Relaxed structures: Co2MnGa

In Co2MnGa, one Co atom in 16 was replaced by As or Pd. All runs used one cell of 32 atoms, in which the atoms and the lattice relaxed.

As substituting for Co in Co2MnGa (Fm-3m), 1 in 16, spin-polarized, relaxed in PBEsol:
{"group": "F-43m", "cell": {"a": 11.349}, "sites": [["As", "4a", 0, 0, 0], ["Co", "4b", 0, 0, 0.5], ["Co", "4c", 0.25, 0.25, 0.25], ["Co", "4d", 0.25, 0.25, 0.75], ["Co", "24f", 0, 0, 0.2491], ["Co", "24g", 0.0007, 0.25, 0.25], ["Ga", "16e", 0.125, 0.125, 0.375], ["Ga", "16e", 0.132, 0.132, 0.868], ["Mn", "16e", 0.1237, 0.1237, 0.6237], ["Mn", "16e", 0.1256, 0.1256, 0.1256]]}

As substituting for Co in Co2MnGa (Fm-3m), 1 in 16, spin-polarized, relaxed in r2SCAN:
{"group": "F-43m", "cell": {"a": 11.496}, "sites": [["As", "4a", 0, 0, 0], ["Co", "4b", 0, 0, 0.5], ["Co", "4c", 0.25, 0.25, 0.25], ["Co", "4d", 0.25, 0.25, 0.75], ["Co", "24f", 0, 0, 0.2478], ["Co", "24g", 0.0001, 0.25, 0.75], ["Ga", "16e", 0.1242, 0.1242, 0.3758], ["Ga", "16e", 0.1336, 0.1336, 0.8664], ["Mn", "16e", 0.1238, 0.1238, 0.6238], ["Mn", "16e", 0.1292, 0.1292, 0.1292]]}

Pd substituting for Co in Co2MnGa (Fm-3m), 1 in 16, spin-polarized, relaxed in PBEsol:
{"group": "F-43m", "cell": {"a": 11.333}, "sites": [["Co", "4b", 0, 0, 0.5], ["Co", "4c", 0.25, 0.25, 0.25], ["Co", "4d", 0.25, 0.25, 0.75], ["Co", "24f", 0, 0, 0.2502], ["Co", "24g", 0.0001, 0.25, 0.25], ["Ga", "16e", 0.1244, 0.1244, 0.3756], ["Ga", "16e", 0.1281, 0.1281, 0.8719], ["Mn", "16e", 0.1248, 0.1248, 0.6248], ["Mn", "16e", 0.1288, 0.1288, 0.1288], ["Pd", "4a", 0, 0, 0]]}

Pd substituting for Co in Co2MnGa (Fm-3m), 1 in 16, spin-polarized, relaxed in r2SCAN:
{"group": "F-43m", "cell": {"a": 11.43}, "sites": [["Co", "4b", 0, 0, 0.5], ["Co", "4c", 0.25, 0.25, 0.25], ["Co", "4d", 0.25, 0.25, 0.75], ["Co", "24f", 0, 0, 0.2502], ["Co", "24g", 0.0002, 0.25, 0.75], ["Ga", "16e", 0.1243, 0.1243, 0.3757], ["Ga", "16e", 0.1282, 0.1282, 0.8718], ["Mn", "16e", 0.1246, 0.1246, 0.6246], ["Mn", "16e", 0.1291, 0.1291, 0.1291], ["Pd", "4a", 0, 0, 0]]}
